ZrPtPdZn (F-43m)

This crystal was derived from ZrPtPdIn (F-43m) by replacing In by Zn.

Method
Structure relaxed by r2SCAN in our DFT code. Relaxed separately: the hybrid HSE06 (our DFT code).

Computing times, on virtual CPUs of a shared AMD EPYC server
Method | k-points | One run
r2SCAN (our DFT code) | 11×11×11 | 26 s on 1 CPU
r2SCAN (VASP) | 11×11×11 | not given
rMS-RPBEl (VASP) | 11×11×11 | not given
rSCAN (GPAW) | 11×11×11 | not given
HSE06 (our DFT code) | 9×9×9 | 56 s on 6 CPUs
HSE03 (our DFT code) | 9×9×9 | 34 s on 6 CPUs
PBEsol+DMFT (w2dynamics) | 16×16×16 | not given
One run is the wall time to compute the 4-atom cell from scratch, at fixed geometry with those k-points, plus any analysis of its bands, orbitals and charges, which differs between methods. DMFT's k-points and times are for primitive cells, which can have fewer atoms, and one run covers its bands and all the iterations of its loop.

A machine-learned potential finds that this structure, once disturbed, distorts and gains at least 13 meV per atom. The plasma energy is the unscreened one, from the bands' slopes on the Fermi surface, which was sampled on a fine grid of its own, and not on the k-mesh. It is not the plasmon's energy, which is shifted by transitions between bands. Among metals that have been measured, Drude fits to optical data mostly come within 10% of such values for simple and noble metals. They are up to about 40% lower for transition metals and their compounds, and lower still for strongly correlated ones. Spin-orbit coupling can matter with Pt: in tests on metals with 5d elements, it lowered the plasma energy by 5% typically and 17% at most. The product ρλ of resistivity and mean free path follows from the Fermi surface alone, which was sampled on a fine grid of its own, and not on the k-mesh. It assumes one mean free path λ for all electrons, and gives neither ρ nor λ by itself. The smaller it is, the less resistivity a thin film's or wire's surfaces add. As a guide to real films it is rough: among metals that have been measured, fits to resistivity against thickness match it for some, and are larger for most, at times tenfold. Spin-orbit coupling can matter with Pt: in tests on W and Pt, it raised ρλ by 10 to 25%. HSE06 tends to make a metal's bands too wide and its moments too large, so a GGA is often nearer to measurement.

Structure
The crystal is cubic (F-43m). Its primitive cell in POSCAR format:
ZrPtPdZn
1.0
0 3.2004 3.2004
3.2004 0 3.2004
3.2004 3.2004 0
Zr Pd Zn Pt
1 1 1 1
Direct
0 0 0
0.75 0.75 0.75
0.5 0.5 0.5
0.25 0.25 0.25

Properties
Property | Method and value
Formation energy (eV/atom) | r2SCAN gives −0.822, HSE06 gives −0.919
Volume per atom (Å³) | r2SCAN gives 16.39, HSE06 gives 16.44
Drude plasma energy (mean over directions), in eV | r2SCAN gives 5.07
Resistivity times mean free path, ρλ (mean over directions), in 10⁻¹⁶ Ω m² | r2SCAN gives 10.7

It has no band gap in r2SCAN. It has none in HSE06 or HSE03 either. Dynamical mean-field theory (PBEsol+DMFT in w2dynamics; U = 5.1 eV and J = 0.7 eV on Pd d) describes the paramagnet at 600 K. Such results depend on U and J. The paramagnet is a Fermi liquid. It has a mass enhancement of 1.0 and no large unscreened d moment.

Stability
At 0 K, PBEsol in our DFT code finds almost no stiffness against one strain, though HSE06 finds no imaginary vibration at the zone centre.